Cubic MgAl2N2F2 from first principles

The starting structure is that of MgCr2O4 (Fd-3m), with Cr replaced by Al and O replaced by equal parts of N and F in one ordered arrangement.

How was it computed?
Structure relaxed by r2SCAN in the program VASP. Also run on that structure: the hybrid HSE06@PBE (GPAW). Relaxed separately: PBE (VASP) and the machine-learned potential SevenNet-0.

Computing times, on virtual CPUs of a shared server
Method | k-points | One run
r2SCAN (VASP) | 6×6×6 | not given
r2SCAN (GPAW) | 6×6×6 | 4.8 min on 8 CPUs
PBE (VASP) | 6×6×6 | not given
SCAN (VASP) | 6×6×6 | not given
HSE06@PBE (GPAW) | 3×3×3 | 2.3 min on 4 CPUs
SevenNet-0 | n/a | under 1 s on 1 CPU
One run is the wall time to compute the 14-atom cell from scratch, at fixed geometry with those k-points, plus any analysis of its bands, orbitals and charges, which differs between methods.

A machine-learned potential finds that this structure, once disturbed, distorts and gains at least 112 meV per atom.

Where are the atoms?
The crystal is cubic, F-43m (No. 216), with a = 8.475 Å. Its sites are N 16e (0.135, 0.135, 0.865); F 16e (0.108, 0.108, 0.392); Mg 4a (0, 0, 0), 4c (1/4, 1/4, 1/4); Al 16e (0.144, 0.144, 0.644). Al has 3 F at 2.18 and 3 N at 1.88 Å.

What is known of its stability?
At 0 K, SevenNet-0 finds it unstable against strain.

What does the calculation predict?
Property | Method and value
Band gap (eV) | r2SCAN gives 1.58, HSE06@PBE gives 2.37, PBE gives 0.94
Formation energy (eV/atom) | r2SCAN gives −1.961, PBE gives −1.705, SevenNet-0 gives −1.732
Volume per atom (Å³) | r2SCAN gives 10.87, PBE gives 11.32, SevenNet-0 gives 11.51
Harmonic-mean electron mass (m_e) | r2SCAN gives 0.328, PBE gives 0.271
Harmonic-mean hole mass (m_e) | r2SCAN gives 0.86, PBE gives 0.75

In r2SCAN the gap is direct; the valence edge is mainly N p; the conduction edge is mainly Mg s, F s and Al s.